Relaxed structures: CaGaN

In CaGaN, every N atom was replaced by C or O. Each began in the structure of CaGaN, and the atoms and the lattice relaxed within its symmetry.

CaGaN (P4/nmm), relaxed in r2SCAN (our DFT code):
{"group": "P4/nmm", "origin": 2, "cell": {"a": 3.561, "c": 7.505}, "sites": [["Ca", "2c", 0.25, 0.25, 0.3511], ["Ga", "2c", 0.25, 0.25, 0.9176], ["N", "2c", 0.25, 0.25, 0.6723]]}

CaGaN (P4/nmm), relaxed in BLYP (VASP):
{"group": "P4/nmm", "origin": 2, "cell": {"a": 3.665, "c": 7.636}, "sites": [["Ca", "2c", 0.25, 0.25, 0.3535], ["Ga", "2c", 0.25, 0.25, 0.9167], ["N", "2c", 0.25, 0.25, 0.6701]]}

CaGaN (P4/nmm), relaxed in r2SCAN+D3(BJ) (our DFT code):
{"group": "P4/nmm", "origin": 2, "cell": {"a": 3.537, "c": 7.475}, "sites": [["Ca", "2c", 0.25, 0.25, 0.351], ["Ga", "2c", 0.25, 0.25, 0.9182], ["N", "2c", 0.25, 0.25, 0.6723]]}

CaGaC (P4/nmm), relaxed in PBEsol (our DFT code):
{"group": "P4/nmm", "origin": 2, "cell": {"a": 3.597, "c": 7.899}, "sites": [["C", "2c", 0.25, 0.25, 0.6765], ["Ca", "2c", 0.25, 0.25, 0.3473], ["Ga", "2c", 0.25, 0.25, 0.9174]]}

CaGaC (P4/nmm), relaxed in BLYP (VASP):
{"group": "P4/nmm", "origin": 2, "cell": {"a": 3.731, "c": 8.139}, "sites": [["C", "2c", 0.25, 0.25, 0.6745], ["Ca", "2c", 0.25, 0.25, 0.3508], ["Ga", "2c", 0.25, 0.25, 0.912]]}

CaGaC (P4/nmm), relaxed in r2SCAN+D3(BJ) (our DFT code):
{"group": "P4/nmm", "origin": 2, "cell": {"a": 3.62, "c": 7.888}, "sites": [["C", "2c", 0.25, 0.25, 0.6779], ["Ca", "2c", 0.25, 0.25, 0.3467], ["Ga", "2c", 0.25, 0.25, 0.9179]]}

CaGaO (P4/nmm), unstable to distortion according to a learned potential, relaxed in PBEsol (our DFT code):
{"group": "P4/nmm", "origin": 2, "cell": {"a": 3.316, "c": 8.771}, "sites": [["Ca", "2c", 0.25, 0.25, 0.3606], ["Ga", "2c", 0.25, 0.25, 0.9161], ["O", "2c", 0.25, 0.25, 0.6274]]}

CaGaO (P4/nmm), unstable to distortion according to a learned potential, relaxed in BLYP (VASP) (doubtful: it relaxed to a cell whose proportions differ from the given one's by over 8%):
{"group": "P4/nmm", "origin": 2, "cell": {"a": 3.371, "c": 9.868}, "sites": [["Ca", "2c", 0.25, 0.25, 0.3747], ["Ga", "2c", 0.25, 0.25, 0.9143], ["O", "2c", 0.25, 0.25, 0.6173]]}

CaGaO (P4/nmm), unstable to distortion according to a learned potential, relaxed in r2SCAN+D3(BJ) (our DFT code):
{"group": "P4/nmm", "origin": 2, "cell": {"a": 3.355, "c": 8.431}, "sites": [["Ca", "2c", 0.25, 0.25, 0.3549], ["Ga", "2c", 0.25, 0.25, 0.9287], ["O", "2c", 0.25, 0.25, 0.6325]]}

CaGaO (P4/nmm), held on the lattice of CaGaN, relaxed in r2SCAN (our DFT code):
{"group": "P4/nmm", "origin": 2, "cell": {"a": 3.561, "c": 7.505}, "sites": [["Ca", "2c", 0.25, 0.25, 0.3421], ["Ga", "2c", 0.25, 0.25, 0.9415], ["O", "2c", 0.25, 0.25, 0.6494]]}

CaGaO (P4/nmm), held on the lattice of CaGaN, relaxed in PBEsol (our DFT code):
{"group": "P4/nmm", "origin": 2, "cell": {"a": 3.531, "c": 7.47}, "sites": [["Ca", "2c", 0.25, 0.25, 0.3422], ["Ga", "2c", 0.25, 0.25, 0.9381], ["O", "2c", 0.25, 0.25, 0.647]]}

CaGaO (P4/nmm), held on the lattice of CaGaN, relaxed in BLYP (VASP):
{"group": "P4/nmm", "origin": 2, "cell": {"a": 3.665, "c": 7.636}, "sites": [["Ca", "2c", 0.25, 0.25, 0.3456], ["Ga", "2c", 0.25, 0.25, 0.9395], ["O", "2c", 0.25, 0.25, 0.6437]]}

CaGaO (P4/nmm), held on the lattice of CaGaN, relaxed in r2SCAN+D3(BJ) (our DFT code):
{"group": "P4/nmm", "origin": 2, "cell": {"a": 3.537, "c": 7.475}, "sites": [["Ca", "2c", 0.25, 0.25, 0.3417], ["Ga", "2c", 0.25, 0.25, 0.9417], ["O", "2c", 0.25, 0.25, 0.6497]]}
